Relaxed structures: TaMoSe4

The amount of Bi in a sheet of TaMoSe4 was varied, by putting it in place of one Ta atom in cells of 36 and 24 atoms. In each cell the atoms and the in-plane lattice relaxed.

A sheet of TaMoSe4, relaxed in PBE (Quantum ESPRESSO):
6
Lattice="5.9029 0 0 0 3.4029 0 0 0 16.3758" pbc="T T F"
Se 0.471 0 6.531
Se 3.467 1.701 6.513
Ta 2.471 0 8.188
Mo 5.412 1.701 8.188
Se 0.471 0 9.845
Se 3.467 1.701 9.863

Bi substituting for Ta in a sheet of TaMoSe4, 16.7% Bi, relaxed in PBE (Quantum ESPRESSO):
36
Lattice="-5.9746 10.2959 0 -5.9746 -10.2959 0 0 0 16.3758" pbc="T T F"
Se -8.376 -5.222 6.491
Se -5.447 -3.533 6.478
Se -8.286 -1.944 6.491
Se -2.573 -1.723 6.493
Se -11.768 0 6.516
Se -2.573 1.723 6.493
Se -8.286 1.944 6.491
Se -5.447 3.533 6.478
Se -8.376 5.222 6.491
Se -5.479 -6.933 6.553
Se -5.562 0 6.57
Se -5.479 6.933 6.553
Mo -6.629 -8.545 8.188
Mo -6.412 -5.188 8.188
Ta -9.395 -3.578 8.188
Ta -3.533 -3.452 8.188
Mo -6.351 -1.852 8.188
Bi -9.47 0 8.188
Ta -3.499 0 8.188
Mo -6.351 1.852 8.188
Ta -3.533 3.452 8.188
Ta -9.395 3.578 8.188
Mo -6.412 5.188 8.188
Mo -6.629 8.545 8.188
Se -5.479 -6.933 9.822
Se -5.562 0 9.806
Se -5.479 6.933 9.822
Se -8.376 -5.222 9.885
Se -5.447 -3.533 9.898
Se -8.286 -1.944 9.885
Se -2.573 -1.723 9.882
Se -11.768 0 9.86
Se -2.573 1.723 9.882
Se -8.286 1.944 9.885
Se -5.447 3.533 9.898
Se -8.376 5.222 9.885

Bi substituting for Ta in a sheet of TaMoSe4, 25% Bi, relaxed in PBE (Quantum ESPRESSO):
24
Lattice="-6.0363 6.9001 0 -6.0363 -6.9001 0 0 0 16.3758" pbc="T T F"
Se -5.504 -3.594 6.548
Se -8.333 -1.928 6.493
Se -2.58 -1.679 6.452
Se -11.868 0 6.512
Se -2.58 1.679 6.452
Se -8.333 1.928 6.493
Se -5.504 3.594 6.548
Se -5.577 0 6.556
Mo -6.698 -5.193 8.188
Ta -3.463 -3.34 8.188
Mo -6.415 -1.844 8.188
Bi -9.542 0 8.188
Ta -3.569 0 8.188
Mo -6.415 1.844 8.188
Ta -3.463 3.34 8.188
Mo -6.698 5.193 8.188
Se -5.504 -3.594 9.828
Se -5.577 0 9.82
Se -5.504 3.594 9.828
Se -8.333 -1.928 9.882
Se -2.58 -1.679 9.924
Se -11.868 0 9.864
Se -2.58 1.679 9.924
Se -8.333 1.928 9.882

Bi substituting for Ta in a sheet of TaMoSe4, 25% Bi, relaxed in r2SCAN (VASP):
24
Lattice="-6.0359 6.9033 0 -6.0359 -6.9033 0 0 0 16.3758" pbc="T T F"
Se -8.331 -1.922 6.508
Se -2.587 -1.679 6.473
Se -11.855 0 6.522
Se -2.587 1.679 6.473
Se -8.331 1.922 6.508
Se -5.502 -3.605 6.565
Se -5.58 0 6.567
Se -5.502 3.605 6.565
Mo -6.7 -5.207 8.188
Ta -3.456 -3.34 8.188
Mo -6.414 -1.862 8.188
Bi -9.531 0 8.188
Ta -3.586 0 8.188
Mo -6.414 1.862 8.188
Ta -3.456 3.34 8.188
Mo -6.7 5.207 8.188
Se -5.502 -3.605 9.811
Se -5.58 0 9.809
Se -5.502 3.605 9.811
Se -8.331 -1.922 9.868
Se -2.587 -1.679 9.903
Se -11.855 0 9.854
Se -2.587 1.679 9.903
Se -8.331 1.922 9.868
